Relaxed structures: Ba2MgPd4In3

In Ba2MgPd4In3, one Ba atom in 6 was replaced by Rb, Sr or La. All runs used one cell of 30 atoms, in which the atoms and the lattice relaxed.

Ba2MgPd4In3 (C222), relaxed in r2SCAN:
{"group": "C222", "cell": {"a": 6.744, "b": 6.777, "c": 10.744}, "sites": [["Ba", "4k", 0.25, 0.25, 0.2622], ["In", "2b", 0, 0.5, 0], ["In", "4k", 0.25, 0.25, 0.6176], ["Mg", "2a", 0, 0, 0], ["Pd", "2c", 0, 0.5, 0.5], ["Pd", "2d", 0, 0, 0.5], ["Pd", "4k", 0.25, 0.25, 0.8736]]}

Ba2MgPd4In3 (C222), relaxed in PBEsol:
{"group": "C222", "cell": {"a": 6.668, "b": 6.69, "c": 10.671}, "sites": [["Ba", "4k", 0.25, 0.25, 0.2622], ["In", "2b", 0, 0.5, 0], ["In", "4k", 0.25, 0.25, 0.6193], ["Mg", "2a", 0, 0, 0], ["Pd", "2c", 0, 0.5, 0.5], ["Pd", "2d", 0, 0, 0.5], ["Pd", "4k", 0.25, 0.25, 0.8729]]}

Ba2MgPd4In3 (C222), relaxed in HSE03:
{"group": "C222", "cell": {"a": 6.82, "b": 6.863, "c": 10.621}, "sites": [["Ba", "4k", 0.25, 0.25, 0.2634], ["In", "2b", 0, 0.5, 0], ["In", "4k", 0.25, 0.25, 0.6164], ["Mg", "2a", 0, 0, 0], ["Pd", "2c", 0, 0.5, 0.5], ["Pd", "2d", 0, 0, 0.5], ["Pd", "4k", 0.25, 0.25, 0.8761]]}

Ba2MgPd4In3 (C222), relaxed in HSE06:
{"group": "C222", "cell": {"a": 6.816, "b": 6.869, "c": 10.599}, "sites": [["Ba", "4k", 0.25, 0.25, 0.2634], ["In", "2b", 0, 0.5, 0], ["In", "4k", 0.25, 0.25, 0.6162], ["Mg", "2a", 0, 0, 0], ["Pd", "2c", 0, 0.5, 0.5], ["Pd", "2d", 0, 0, 0.5], ["Pd", "4k", 0.25, 0.25, 0.8763]]}

Rb substituting for Ba in Ba2MgPd4In3 (C222), 1 in 6, relaxed in r2SCAN:
30
Lattice="-4.784 -4.7686 0 0 0 -10.7561 9.5701 -4.7709 0" pbc="T T T"
Mg 4.796 -9.496 -10.74
Mg 4.775 -4.814 -10.74
Pd -2.355 -4.784 -9.392
Pd 2.357 -4.755 -9.392
Pd 7.178 -4.77 -9.44
Rb 4.786 -7.155 -7.971
Ba -0.002 -7.147 -7.94
Ba 0.004 -2.391 -7.94
In 7.178 -4.77 -6.69
In 2.417 -4.793 -6.627
In -2.415 -4.745 -6.627
Pd 2.324 -7.185 -5.36
Pd 0.001 -4.769 -5.385
Pd 4.814 -4.695 -5.366
Pd -2.322 -2.354 -5.36
Pd 2.393 -2.385 -5.373
Pd -0.029 -0.075 -5.366
In 4.786 -7.155 -4.214
In -0.028 -7.118 -4.057
In 0.029 -2.421 -4.057
Ba 2.423 -4.789 -2.815
Ba 7.178 -4.77 -2.822
Ba -2.421 -4.75 -2.815
Pd 4.786 -7.155 -1.421
Pd 0 -2.367 -1.321
Pd 4.786 -2.403 -1.321
In 7.159 -7.163 -0.01
In 2.413 -7.146 -0.01
Mg 0.001 -4.769 -0.014
In 2.393 -2.385 0

Rb substituting for Ba in Ba2MgPd4In3 (C222), 1 in 6, relaxed in PBEsol:
30
Lattice="-4.7388 -4.7218 0 0 0 -10.6899 9.4441 -4.6882 0" pbc="T T T"
Mg 4.729 -9.367 -10.672
Mg 4.693 -4.743 -10.672
Pd 7.08 -4.694 -9.411
Pd -2.334 -4.735 -9.305
Pd 2.311 -4.686 -9.305
Rb 4.711 -7.055 -7.931
Ba -0.033 -7.043 -7.89
Ba 0.011 -2.378 -7.89
In 7.08 -4.694 -6.721
In -2.422 -4.672 -6.578
In 2.399 -4.749 -6.578
Pd -0.011 -4.711 -5.36
Pd 2.254 -7.128 -5.323
Pd 4.784 -4.599 -5.329
Pd -2.277 -2.293 -5.323
Pd 2.358 -2.35 -5.343
Pd -0.067 -0.1 -5.329
In 4.711 -7.055 -4.205
In -0.06 -7.013 -3.997
In 0.038 -2.409 -3.997
Ba -2.417 -4.69 -2.8
Ba 2.395 -4.732 -2.8
Ba 7.08 -4.694 -2.796
Pd 4.711 -7.055 -1.444
Pd 4.725 -2.365 -1.312
Pd -0.009 -2.334 -1.312
In 7.05 -7.071 -0.01
In 2.371 -7.038 -0.01
Mg -0.011 -4.711 -0.019
In 2.358 -2.35 0

Rb substituting for Ba in Ba2MgPd4In3 (C222), 1 in 6, relaxed in HSE06:
30
Lattice="-4.8266 -4.8162 0 0 0 -10.6024 9.705 -4.8682 0" pbc="T T T"
Mg 4.884 -9.638 -10.587
Mg 4.855 -4.897 -10.587
Pd 7.283 -4.86 -9.326
Pd -2.369 -4.837 -9.297
Pd 2.404 -4.83 -9.297
Rb 4.87 -7.268 -7.853
Ba 0.029 -7.249 -7.809
Ba 0.006 -2.418 -7.809
In 7.283 -4.86 -6.555
In 2.457 -4.86 -6.525
In -2.423 -4.807 -6.525
Pd 2.37 -7.275 -5.279
Pd 0.017 -4.834 -5.308
Pd 4.874 -4.766 -5.283
Pd -2.336 -2.392 -5.279
Pd 2.431 -2.425 -5.3
Pd -0.013 -0.085 -5.283
In 4.87 -7.268 -4.185
In -0.007 -7.21 -4.009
In 0.041 -2.457 -4.009
Ba 2.47 -4.862 -2.789
Ba 7.283 -4.86 -2.8
Ba -2.436 -4.805 -2.789
Pd 4.87 -7.268 -1.384
Pd 4.854 -2.452 -1.263
Pd 0.007 -2.398 -1.263
In 2.474 -7.255 -0.013
In 7.266 -7.28 -0.013
Mg 0.017 -4.834 -0.015
In 2.431 -2.425 -0.001

Sr substituting for Ba in Ba2MgPd4In3 (C222), 1 in 6, relaxed in r2SCAN:
30
Lattice="-4.7495 -4.7535 0 0 0 -10.7232 9.535 -4.7896 0" pbc="T T T"
Mg 4.793 -9.518 -10.688
In 7.133 -7.175 -10.695
In 2.427 -7.145 -10.695
Mg 0.012 -4.765 -10.714
Mg 4.766 -4.803 -10.688
In 2.387 -2.389 -10.718
Pd 7.154 -4.784 -9.398
Pd -2.38 -4.754 -9.341
Pd 2.404 -4.777 -9.341
Sr 4.78 -7.16 -7.874
Ba 0.013 -7.141 -7.914
Ba 0.011 -2.39 -7.914
In 7.154 -4.784 -6.717
In 2.423 -4.799 -6.61
In -2.399 -4.732 -6.61
Pd 2.414 -7.201 -5.392
Pd 7.145 -7.119 -5.392
Pd 0.012 -4.765 -5.373
Pd 4.822 -4.792 -5.389
Pd 9.486 -4.775 -5.389
Pd 2.387 -2.389 -5.374
In 4.78 -7.16 -4.11
In -0.004 -2.374 -4.108
In 4.778 -2.404 -4.108
Ba -2.365 -4.767 -2.807
Ba 2.389 -4.764 -2.807
Ba 7.154 -4.784 -2.797
Pd 4.78 -7.16 -1.37
Pd -0.011 -2.37 -1.343
Pd 4.785 -2.407 -1.343

Sr substituting for Ba in Ba2MgPd4In3 (C222), 1 in 6, relaxed in PBEsol:
30
Lattice="-4.6993 -4.7021 0 0 0 -10.6676 9.415 -4.7185 0" pbc="T T T"
Mg 0.005 -4.708 -10.659
In 2.355 -2.357 -10.665
Mg 4.721 -9.404 -10.641
In 2.38 -7.057 -10.645
In 7.046 -7.076 -10.645
Mg 4.705 -4.73 -10.641
Pd -2.358 -4.7 -9.289
Pd 2.369 -4.715 -9.289
Pd 7.063 -4.716 -9.333
Ba 0.007 -2.356 -7.874
Ba 4.703 -2.357 -7.874
Sr 4.713 -7.067 -7.835
In 7.063 -4.716 -6.681
In -2.37 -4.682 -6.598
In 2.381 -4.733 -6.598
Pd 4.678 -9.4 -5.356
Pd 2.382 -7.102 -5.358
Pd 7.044 -7.032 -5.358
Pd 4.748 -4.734 -5.356
Pd 0.005 -4.708 -5.344
Pd 2.355 -2.357 -5.346
In 4.713 -7.067 -4.055
In 4.719 -2.371 -4.072
In -0.009 -2.342 -4.072
Ba -2.34 -4.714 -2.793
Ba 2.351 -4.701 -2.793
Ba 7.063 -4.716 -2.782
Pd 4.713 -7.067 -1.361
Pd 4.722 -2.369 -1.353
Pd -0.012 -2.344 -1.353

Sr substituting for Ba in Ba2MgPd4In3 (C222), 1 in 6, relaxed in HSE06:
30
Lattice="-4.8043 -4.8075 0 0 0 -10.5734 9.6616 -4.8603 0" pbc="T T T"
Mg 0.018 -4.825 -10.567
Mg 4.855 -9.635 -10.535
In 7.221 -7.263 -10.541
In 2.476 -7.248 -10.541
Mg 4.841 -4.876 -10.535
Pd 7.251 -4.852 -9.271
Pd -2.405 -4.811 -9.253
Pd 2.44 -4.839 -9.253
Ba 0.029 -7.237 -7.796
Ba 0.006 -2.413 -7.796
Sr 4.848 -7.255 -7.74
In 7.251 -4.852 -6.573
In -2.413 -4.801 -6.517
In 2.448 -4.849 -6.517
Pd 2.443 -7.269 -5.318
Pd 7.254 -7.242 -5.318
Pd 9.636 -4.854 -5.316
Pd 0.018 -4.825 -5.299
Pd 4.865 -4.849 -5.316
Pd 2.42 -2.421 -5.299
In 4.848 -7.255 -4.084
In 0.003 -2.408 -4.058
In 4.836 -2.435 -4.058
Ba 7.251 -4.852 -2.783
Ba -2.394 -4.818 -2.777
Ba 2.429 -4.832 -2.777
Pd 4.848 -7.255 -1.336
Pd -0.016 -2.394 -1.286
Pd 4.855 -2.449 -1.286
In 2.42 -2.421 0.001

La substituting for Ba in Ba2MgPd4In3 (C222), 1 in 6, relaxed in r2SCAN:
30
Lattice="-4.7491 -4.7625 0 0 0 -10.6679 9.5368 -4.8011 0" pbc="T T T"
Mg 4.785 -9.536 -10.613
In 2.443 -7.167 -10.604
In 7.12 -7.185 -10.604
Mg 4.777 -4.816 -10.613
Pd -2.393 -4.769 -9.31
Pd 2.418 -4.782 -9.31
Pd 7.156 -4.795 -9.317
Ba 0.019 -7.161 -7.885
Ba 0.007 -2.39 -7.885
La 4.781 -7.176 -7.746
In 7.156 -4.795 -6.654
In -2.377 -4.762 -6.602
In 2.403 -4.789 -6.602
Pd 4.769 -9.471 -5.394
Pd 2.491 -7.187 -5.396
Pd 7.072 -7.165 -5.396
Pd 4.794 -4.881 -5.394
Pd 0.013 -4.775 -5.34
Pd 2.387 -2.394 -5.344
In 4.811 -2.443 -4.135
In -0.036 -2.346 -4.135
In 4.781 -7.176 -4.004
Ba -2.351 -4.789 -2.8
Ba 2.376 -4.761 -2.8
Ba 7.156 -4.795 -2.773
Pd 0.062 -7.182 -1.349
Pd 4.781 -7.176 -1.317
Pd -0.037 -2.369 -1.349
Mg 0.013 -4.775 -0.001
In 2.387 -2.394 -0.016

La substituting for Ba in Ba2MgPd4In3 (C222), 1 in 6, relaxed in PBEsol:
30
Lattice="-4.6944 -4.7069 0 0 0 -10.5889 9.4333 -4.7514 0" pbc="T T T"
In 2.374 -7.083 -10.528
Mg 4.721 -4.726 -10.545
In -2.344 -2.361 -10.528
Mg 0.003 -0.011 -10.545
Pd -2.357 -4.722 -9.239
Pd 2.387 -4.721 -9.239
Pd 7.079 -4.744 -9.235
Ba 0.009 -2.358 -7.816
Ba 4.715 -2.379 -7.816
La 4.732 -7.097 -7.712
In -2.337 -4.715 -6.569
In 2.367 -4.729 -6.569
In 7.079 -4.744 -6.59
Pd 4.735 -9.287 -5.353
Pd 2.544 -7.093 -5.355
Pd 6.919 -7.102 -5.355
Pd 4.728 -4.908 -5.353
Pd 0.015 -4.722 -5.291
Pd 2.362 -2.368 -5.298
In 4.796 -2.458 -4.146
In -0.072 -2.278 -4.146
In 4.732 -7.097 -3.839
Ba -2.295 -4.757 -2.795
Ba 2.325 -4.687 -2.795
Ba 7.079 -4.744 -2.737
Pd 0.052 -7.092 -1.394
Pd -0.022 -2.352 -1.394
Pd 4.732 -7.097 -1.21
Mg 0.015 -4.722 -0.003
In 2.362 -2.368 -0.025

La substituting for Ba in Ba2MgPd4In3 (C222), 1 in 6, relaxed in HSE03:
30
Lattice="-4.8229 -4.8397 0 0 0 -10.5379 9.63 -4.8241 0" pbc="T T T"
Mg 4.803 -9.627 -10.473
In 2.455 -7.248 -10.458
In 7.165 -7.245 -10.458
Mg 4.816 -4.866 -10.473
Pd -2.434 -4.845 -9.232
Pd 2.423 -4.824 -9.232
Pd 7.221 -4.827 -9.227
Ba -0.008 -7.25 -7.787
Ba -0.002 -2.419 -7.787
La 4.81 -7.247 -7.623
In 7.221 -4.827 -6.557
In -2.421 -4.83 -6.518
In 2.41 -4.839 -6.518
Pd 4.793 -9.574 -5.335
Pd 2.485 -7.261 -5.335
Pd 7.135 -7.232 -5.335
Pd 4.826 -4.919 -5.335
Pd -0.005 -4.835 -5.277
Pd 2.406 -2.415 -5.286
In -0.037 -2.38 -4.088
In 4.85 -2.45 -4.088
In 4.81 -7.247 -3.974
Ba -2.403 -4.849 -2.775
Ba 2.393 -4.82 -2.775
Ba 7.221 -4.827 -2.752
Pd 4.81 -7.247 -1.28
Pd -0.057 -2.39 -1.297
Pd 4.87 -2.44 -1.297
Mg -0.005 -4.835 -0.008
In 2.406 -2.415 -0.027

La substituting for Ba in Ba2MgPd4In3 (C222), 1 in 6, relaxed in HSE06:
30
Lattice="-4.8343 -4.8542 0 0 0 -10.4907 9.6321 -4.8179 0" pbc="T T T"
Mg 4.793 -9.631 -10.423
In 2.453 -7.258 -10.406
In 7.155 -7.244 -10.406
Mg 4.815 -4.871 -10.423
Pd -2.442 -4.857 -9.2
Pd 2.418 -4.827 -9.2
Pd 7.221 -4.824 -9.19
Ba -0.018 -7.262 -7.752
Ba -0.007 -2.423 -7.752
La 4.804 -7.251 -7.586
In -2.43 -4.841 -6.489
In 2.405 -4.843 -6.489
In 7.221 -4.824 -6.524
Pd 4.785 -9.589 -5.312
Pd 2.469 -7.268 -5.312
Pd 7.139 -7.234 -5.312
Pd 4.823 -4.913 -5.312
Pd -0.012 -4.842 -5.254
Pd 2.405 -2.415 -5.265
In -0.036 -2.388 -4.066
In 4.846 -2.442 -4.066
In 4.804 -7.251 -3.97
Ba -2.416 -4.856 -2.762
Ba 2.392 -4.828 -2.762
Ba 7.221 -4.824 -2.743
Pd 4.804 -7.251 -1.277
Pd -0.065 -2.391 -1.28
Pd 4.875 -2.439 -1.28
Mg -0.012 -4.842 -0.009
In 2.405 -2.415 -0.029
